Relaxed structures: Mo3Sb7

A uniaxial stress strained Mo3Sb7 along [001]. Positive strain is tensile. The atoms and the rest of the lattice relaxed, so that the only stress is the imposed one.

Mo3Sb7 (Im-3m), -2% uniaxial strain along [001], relaxed in r2SCAN (VASP):
{"group": "I4/mmm", "cell": {"a": 9.682, "c": 9.428}, "sites": [["Mo", "4e", 0, 0, 0.3443], ["Mo", "8i", 0, 0.3415, 0], ["Sb", "4d", 0, 0.5, 0.25], ["Sb", "8j", 0, 0.2533, 0.5], ["Sb", "16m", 0.1606, 0.1606, 0.1621]]}

Mo3Sb7 (Im-3m), -2% uniaxial strain along [001], relaxed in PBEsol (VASP):
{"group": "I4/mmm", "cell": {"a": 9.602, "c": 9.349}, "sites": [["Mo", "4e", 0, 0, 0.3445], ["Mo", "8i", 0, 0.3419, 0], ["Sb", "4d", 0, 0.5, 0.25], ["Sb", "8j", 0, 0.2528, 0.5], ["Sb", "16m", 0.1611, 0.1611, 0.1624]]}

Mo3Sb7 (Im-3m), -1% uniaxial strain along [001], relaxed in r2SCAN (VASP):
{"group": "I4/mmm", "cell": {"a": 9.651, "c": 9.524}, "sites": [["Mo", "4e", 0, 0, 0.3431], ["Mo", "8i", 0, 0.3415, 0], ["Sb", "4d", 0, 0.5, 0.25], ["Sb", "8j", 0, 0.2518, 0.5], ["Sb", "16m", 0.1606, 0.1606, 0.1614]]}

Mo3Sb7 (Im-3m), -1% uniaxial strain along [001], relaxed in PBEsol (VASP):
{"group": "I4/mmm", "cell": {"a": 9.571, "c": 9.445}, "sites": [["Mo", "4e", 0, 0, 0.3433], ["Mo", "8i", 0, 0.3421, 0], ["Sb", "4d", 0, 0.5, 0.25], ["Sb", "8j", 0, 0.2515, 0.5], ["Sb", "16m", 0.1611, 0.1611, 0.1618]]}

Mo3Sb7 (Im-3m), +1% uniaxial strain along [001], relaxed in r2SCAN (VASP):
{"group": "I4/mmm", "cell": {"a": 9.588, "c": 9.717}, "sites": [["Mo", "4e", 0, 0, 0.3411], ["Mo", "8i", 0, 0.3425, 0], ["Sb", "4d", 0, 0.5, 0.25], ["Sb", "8j", 0, 0.248, 0.5], ["Sb", "16m", 0.161, 0.161, 0.1603]]}

Mo3Sb7 (Im-3m), +1% uniaxial strain along [001], relaxed in PBEsol (VASP):
{"group": "I4/mmm", "cell": {"a": 9.509, "c": 9.635}, "sites": [["Mo", "4e", 0, 0, 0.3418], ["Mo", "8i", 0, 0.3428, 0], ["Sb", "4d", 0, 0.5, 0.25], ["Sb", "8j", 0, 0.2487, 0.5], ["Sb", "16m", 0.1614, 0.1614, 0.1608]]}

Mo3Sb7 (Im-3m), +2% uniaxial strain along [001], relaxed in r2SCAN (VASP):
{"group": "I4/mmm", "cell": {"a": 9.556, "c": 9.813}, "sites": [["Mo", "4e", 0, 0, 0.3404], ["Mo", "8i", 0, 0.3436, 0], ["Sb", "4d", 0, 0.5, 0.25], ["Sb", "8j", 0, 0.2456, 0.5], ["Sb", "16m", 0.1615, 0.1615, 0.1599]]}

Mo3Sb7 (Im-3m), +2% uniaxial strain along [001], relaxed in PBEsol (VASP):
{"group": "I4/mmm", "cell": {"a": 9.48, "c": 9.731}, "sites": [["Mo", "4e", 0, 0, 0.3415], ["Mo", "8i", 0, 0.3432, 0], ["Sb", "4d", 0, 0.5, 0.25], ["Sb", "8j", 0, 0.2475, 0.5], ["Sb", "16m", 0.1617, 0.1617, 0.1605]]}

Mo3Sb7 (Im-3m), +2% uniaxial strain along [001], other dimensions held, relaxed in r2SCAN (VASP):
{"group": "I4/mmm", "cell": {"a": 9.62, "c": 9.813}, "sites": [["Mo", "4e", 0, 0, 0.3407], ["Mo", "8i", 0, 0.3429, 0], ["Sb", "4d", 0, 0.5, 0.25], ["Sb", "8j", 0, 0.2469, 0.5], ["Sb", "16m", 0.161, 0.161, 0.1598]]}

Mo3Sb7 (Im-3m), +2% uniaxial strain along [001], other dimensions held, relaxed in PBEsol (VASP):
{"group": "I4/mmm", "cell": {"a": 9.54, "c": 9.731}, "sites": [["Mo", "4e", 0, 0, 0.3414], ["Mo", "8i", 0, 0.3431, 0], ["Sb", "4d", 0, 0.5, 0.25], ["Sb", "8j", 0, 0.2477, 0.5], ["Sb", "16m", 0.1614, 0.1614, 0.1604]]}
